Relaxed structures: IrAl3

The amount of Sn in IrAl3 was varied, by putting it in place of one Ir atom in cells of 72, 32 and 16 atoms. In each cell the atoms and the lattice relaxed.

IrAl3 (P63/mmc), relaxed in HSEsol (our DFT code):
{"group": "P6_3/mmc", "cell": {"a": 4.244, "c": 7.692}, "sites": [["Al", "2b", 0, 0, 0.25], ["Al", "4f", "1/3", "2/3", 0.5793], ["Ir", "2c", "1/3", "2/3", 0.25]]}

Sn substituting for Ir in IrAl3 (P63/mmc), 5.56% Sn, relaxed in PBEsol (our DFT code):
{"group": "R3m", "cell": {"a": 12.881, "c": 23.209}, "sites": [["Al", "3a", 0, 0, 0.0826], ["Al", "3a", 0, 0, 0.1961], ["Al", "3a", 0, 0, 0.4191], ["Al", "3a", 0, 0, 0.5298], ["Al", "3a", 0, 0, 0.7443], ["Al", "3a", 0, 0, 0.8533], ["Al", "9b", 0.0996, 0.5498, 0.6645], ["Al", "9b", 0.1086, 0.5543, 0.4686], ["Al", "9b", 0.109, 0.218, 0.6381], ["Al", "9b", 0.1093, 0.5547, 0.1441], ["Al", "9b", 0.1104, 0.5552, 0.9694], ["Al", "9b", 0.1107, 0.2214, 0.1234], ["Al", "9b", 0.2073, 0.1037, 0.3634], ["Al", "9b", 0.2123, 0.4246, 0.6996], ["Al", "9b", 0.2145, 0.429, 0.5803], ["Al", "9b", 0.2177, 0.4355, 0.9171], ["Al", "9b", 0.2215, 0.1107, 0.5809], ["Al", "9b", 0.2218, 0.4435, 0.3613], ["Al", "18c", 0.0025, 0.326, 0.1942], ["Al", "18c", 0.0048, 0.3284, 0.4144], ["Ir", "3a", 0, 0, 0.3072], ["Ir", "3a", 0, 0, 0.6375], ["Ir", "9b", 0.2196, 0.1098, 0.8047], ["Ir", "9b", 0.2201, 0.1101, 0.4721], ["Ir", "9b", 0.2219, 0.4438, 0.8079], ["Ir", "18c", 0.0027, 0.3358, 0.3044], ["Sn", "3a", 0, 0, 0.966]]}

Sn substituting for Ir in IrAl3 (P63/mmc), 5.56% Sn, relaxed in r2SCAN (our DFT code):
{"group": "R3m", "cell": {"a": 12.89, "c": 23.218}, "sites": [["Al", "3a", 0, 0, 0.0825], ["Al", "3a", 0, 0, 0.1952], ["Al", "3a", 0, 0, 0.419], ["Al", "3a", 0, 0, 0.5294], ["Al", "3a", 0, 0, 0.7447], ["Al", "3a", 0, 0, 0.8533], ["Al", "9b", 0.0984, 0.5492, 0.6647], ["Al", "9b", 0.1091, 0.2181, 0.6396], ["Al", "9b", 0.1091, 0.5546, 0.1418], ["Al", "9b", 0.1093, 0.5547, 0.4711], ["Al", "9b", 0.1106, 0.2213, 0.1219], ["Al", "9b", 0.1109, 0.5555, 0.9688], ["Al", "9b", 0.2079, 0.104, 0.3634], ["Al", "9b", 0.214, 0.428, 0.5808], ["Al", "9b", 0.2147, 0.4294, 0.6992], ["Al", "9b", 0.2178, 0.4356, 0.9171], ["Al", "9b", 0.2208, 0.1104, 0.5814], ["Al", "9b", 0.221, 0.442, 0.3615], ["Al", "18c", 0.0029, 0.3392, 0.0812], ["Al", "18c", 0.0039, 0.3267, 0.1939], ["Ir", "3a", 0, 0, 0.307], ["Ir", "3a", 0, 0, 0.6378], ["Ir", "9b", 0.2188, 0.1094, 0.4724], ["Ir", "9b", 0.2199, 0.11, 0.8052], ["Ir", "9b", 0.2212, 0.4424, 0.8077], ["Ir", "18c", 0.004, 0.3365, 0.3042], ["Sn", "3a", 0, 0, 0.9659]]}

Sn substituting for Ir in IrAl3 (P63/mmc), 12.5% Sn, relaxed in PBEsol (our DFT code):
32
Lattice="-0.0603 -0.039 7.6873 8.7208 0.3055 -0.0665 4.625 7.7685 -0.0705" pbc="T T T"
Al 3.924 4.806 0.348
Al 6.584 1.412 0.442
Al 2.102 0.855 0.453
Al 8.968 5.771 0.602
Al 6.521 4.134 1.29
Al 4.639 7.396 1.355
Ir 11.114 6.841 1.74
Al 4.371 0.326 1.867
Ir 4.503 2.789 1.934
Sn 8.773 2.752 1.969
Ir 6.96 6.608 1.994
Al 11.023 4.293 2.169
Al 4.767 5.177 3.044
Al 6.4 1.581 3.145
Al 2.304 1.229 3.284
Al 8.959 5.639 3.351
Al 11.618 7.056 4.177
Al 4.428 2.784 4.495
Al 6.556 6.48 4.561
Al 8.548 2.744 4.834
Al 10.911 4.369 4.991
Al 8.778 7.791 5.534
Ir 6.346 1.329 5.649
Ir 4.429 5.302 5.609
Ir 2.12 1.513 5.728
Ir 8.636 5.286 5.81
Al 6.526 3.77 6.183
Al 8.707 0.42 6.267
Al 10.905 6.682 6.734
Al 4.144 2.289 7.107
Al 9.86 3.539 7.223
Al 6.433 6.046 7.191

Sn substituting for Ir in IrAl3 (P63/mmc), 25% Sn, relaxed in PBEsol (our DFT code):
16
Lattice="4.2538 0.0002 -0.0001 -2.1267 3.684 0.0001 -0.0005 0.0003 17.2063" pbc="T T T"
Al 2.125 1.225 0.061
Sn -0.002 2.453 1.518
Al 2.126 3.68 3.158
Al 2.125 1.225 4.297
Al -0.003 2.453 5.404
Al 2.124 3.682 6.748
Ir 2.123 1.226 6.936
Al -0.003 2.454 8.137
Al 2.123 1.226 9.417
Al 2.124 3.682 10.732
Ir -0.003 2.454 10.758
Al 2.123 1.226 12.063
Al -0.003 2.454 13.295
Ir 2.123 1.226 14.614
Al 2.124 3.682 14.664
Al -0.003 2.454 15.939

Sn substituting for Ir in IrAl3 (P63/mmc), 25% Sn, relaxed in r2SCAN-L (VASP):
16
Lattice="4.2514 -0.0002 0.0003 -2.1258 3.6818 -0.0003 0.0011 -0.0006 17.3205" pbc="T T T"
Al 2.122 1.225 0.023
Sn -0.002 2.451 1.472
Al 2.125 3.678 3.204
Al 2.124 1.224 4.35
Al -0.002 2.451 5.467
Al 2.124 3.678 6.809
Ir 2.124 1.224 7.006
Al -0.002 2.451 8.198
Al 2.124 1.224 9.496
Ir -0.003 2.452 10.832
Al 2.123 3.679 10.812
Al 2.123 1.224 12.133
Al -0.003 2.452 13.38
Ir 2.123 1.224 14.686
Al 2.123 3.679 14.761
Al -0.003 2.452 16.023

Sn substituting for Ir in IrAl3 (P63/mmc), 25% Sn, relaxed in r2SCAN (our DFT code):
16
Lattice="4.2549 0.0003 0.0003 -2.1272 3.685 -0.0003 0.0013 -0.0007 17.3142" pbc="T T T"
Al 2.125 1.225 0.024
Sn -0.001 2.453 1.466
Al 2.131 3.679 3.172
Al 2.128 1.224 4.363
Al -0.001 2.453 5.49
Al 2.125 3.683 6.819
Ir 2.124 1.226 7.004
Al -0.003 2.454 8.206
Al 2.125 1.226 9.491
Ir -0.003 2.454 10.829
Al 2.125 3.683 10.803
Al 2.124 1.226 12.128
Al -0.003 2.454 13.372
Ir 2.124 1.226 14.686
Al 2.125 3.683 14.745
Al -0.002 2.454 16.005

Sn substituting for Ir in IrAl3 (P63/mmc), 25% Sn, relaxed in HSEsol (our DFT code):
16
Lattice="4.232 0 -0.0003 -2.116 3.665 0.0003 -0.0014 0.0008 17.1622" pbc="T T T"
Al 2.113 1.219 0.046
Sn -0.004 2.441 1.46
Al 2.11 3.664 3.102
Al 2.111 1.22 4.309
Al -0.004 2.441 5.443
Al 2.113 3.663 6.772
Ir 2.113 1.219 6.93
Al -0.003 2.441 8.14
Al 2.113 1.219 9.403
Ir -0.003 2.441 10.737
Al 2.113 3.662 10.71
Al 2.113 1.219 12.029
Al -0.003 2.441 13.254
Ir 2.113 1.219 14.573
Al 2.113 3.662 14.613
Al -0.003 2.441 15.866

Sn substituting for Ir in IrAl3 (P63/mmc), 25% Sn, relaxed in HSE06 (our DFT code):
16
Lattice="4.2517 0 0.0003 -2.1259 3.682 -0.0003 0.0011 -0.0006 17.2631" pbc="T T T"
Al 2.123 1.224 0.037
Sn -0.002 2.451 1.467
Al 2.126 3.678 3.135
Al 2.125 1.224 4.339
Al -0.002 2.451 5.477
Al 2.123 3.679 6.816
Ir 2.123 1.224 6.976
Al -0.003 2.452 8.189
Al 2.123 1.224 9.459
Ir -0.003 2.452 10.8
Al 2.123 3.679 10.771
Al 2.123 1.224 12.097
Al -0.003 2.452 13.329
Ir 2.123 1.224 14.651
Al 2.123 3.679 14.696
Al -0.002 2.452 15.956

Sn substituting for Ir in IrAl3 (P63/mmc), 25% Sn, relaxed in optB88-vdW (SIESTA):
16
Lattice="4.3127 0.0011 0 -2.1554 3.7354 0 0.0002 -0.0001 17.5999" pbc="T T T"
Al 2.157 1.241 0.022
Sn 0.003 2.485 1.484
Al -2.148 3.727 3.226
Al 2.16 1.239 4.424
Al 0 2.487 5.572
Al 2.152 3.735 6.965
Ir 2.151 1.245 7.133
Al -0.005 2.489 8.353
Al 2.151 1.244 9.646
Ir -0.004 2.489 11.008
Al 2.152 3.735 10.981
Al 2.152 1.244 12.334
Al -0.005 2.489 13.582
Ir 2.151 1.245 14.914
Al 2.152 3.735 14.973
Al -0.003 2.488 16.272
